Crystal record: Mg6In2Ga (Immm)

Mg6In2Ga was built from Mg8Ga (I4/mmm) by replacing 25% of the Mg by In in an ordered pattern.

VASP relaxed the cell in r2SCAN, with PBE PAW potentials (Mg, Ga_d, In_d), a 450 eV cutoff, Gaussian smearing of 0.1 eV. A copy was also relaxed with the machine-learned potential MACE-MPA-0.

Computing times, on virtual CPUs of a shared Intel Xeon server
Method | k-points | One run
r2SCAN (VASP) | 8×8×8 | not given
r2SCAN (GPAW) | 8×8×8 | 6.7 min on 8 CPUs
MS-PBEl (VASP) | 8×8×8 | not given
MACE-MPA-0 | n/a | under 1 s on 1 CPU
One run is the wall time to compute the 9-atom cell from scratch, at fixed geometry with those k-points, plus any analysis of its bands, orbitals and charges, which differs between methods.

The density of states is a broadened average over interpolated bands, and can be 20% or more from the value at the Fermi level itself.

The crystal is orthorhombic (Immm). Its primitive cell in JSON:
{"lattice_angstrom": [[-4.6001, 4.8332, 2.1794], [4.6001, -4.8332, 2.1794], [4.6001, 4.8332, -2.1794]], "species": ["Mg", "Mg", "Mg", "Mg", "Mg", "Mg", "In", "In", "Ga"], "fractional": [[0.3377, 0.3381, 0.6758], [0.6623, 0.6619, 0.3242], [0.3377, 0.6619, 0.9997], [0.6623, 0.3381, 0.0003], [0.0, 0.3316, 0.3316], [0.0, 0.6684, 0.6684], [0.3299, 0.0, 0.3299], [0.6701, 0.0, 0.6701], [0.0, 0.0, 0.0]]}

Formation energy (eV/atom): r2SCAN gives −0.094, MACE-MPA-0 gives −0.073
Volume per atom (Å³): r2SCAN gives 21.54, MACE-MPA-0 gives 22.46
Bulk modulus (GPa): MACE-MPA-0 gives 38
Density of states within 0.4 eV of E_F (states/eV per atom): r2SCAN gives 0.33

It has no band gap in r2SCAN.

At 0 K, MACE-MPA-0 finds no imaginary vibration in a supercell of 72 atoms. Its r2SCAN energy of mixing from Mg8Ga and In8Ga in the I4/mmm structure is −87 meV/atom.